Computed properties of CdLa5S8 (I-4)

CdLa5S8 was modelled from CaLa5S8 (I-4) by replacing Ca by Cd.

The DFT code relaxed the cell in r2SCAN, with the DFT code's soft PAW datasets, plane waves to 500 eV, Gaussian smearing of 0.1 eV. A copy was also relaxed with PBEsol and the machine-learned potential PET-OMat-S.

Computing times, on virtual CPUs of a shared AMD EPYC server
Method | k-points | One run
r2SCAN | 5×5×5 | 1.7 min on 1 CPU
PBEsol | 5×5×5 | 53 s on 1 CPU
r2SCAN+SOC | 5×5×5 | 2.3 min on 2 CPUs
PET-OMat-S | n/a | under 1 s on 1 CPU
One run is the wall time to compute the 14-atom cell from scratch, at fixed geometry with those k-points, plus any analysis of its bands, orbitals and charges, which differs between methods.

A machine-learned potential finds that this structure, once disturbed, distorts and gains at least 10 meV per atom. The formation energy's elemental references include the S8 molecule. The density of states is a broadened average over interpolated bands, and can be 20% or more from the value at the Fermi level itself.

Property | r2SCAN | PBEsol | PET-OMat-S
Formation energy (eV/atom) | −2.243 | −1.997 | −1.942
Volume per atom (Å³) | 23.98 | 22.75 | 23.95
Bulk modulus (GPa) | 65 | 73 | 61
Density of states within 0.4 eV of E_F (states/eV per atom) | 0.34 | 0.36 | n/a
Shear modulus (GPa) | 24 | 31 | 25

It has no band gap in r2SCAN.

At 0 K, PBEsol finds no imaginary vibration at the zone centre.

The crystal is tetragonal (I-4). Its primitive cell in POSCAR format:
CdLa5S8
1.0
-4.3754 4.3754 4.3834
4.3754 -4.3754 4.3834
4.3754 4.3754 -4.3834
S Cd La
8 1 5
Direct
0.3672 0.9807 0.2554
0.8882 0.6328 0.6135
0.7253 0.1118 0.7446
0.0193 0.2747 0.3865
0.8663 0.6053 0.1034
0.237 0.1337 0.7389
0.5019 0.763 0.8966
0.3947 0.4981 0.2611
0 0 0
0.25 0.75 0.5
0.6133 0.2331 0.1147
0.5014 0.3867 0.6198
0.1184 0.4986 0.8853
0.7669 0.8816 0.3802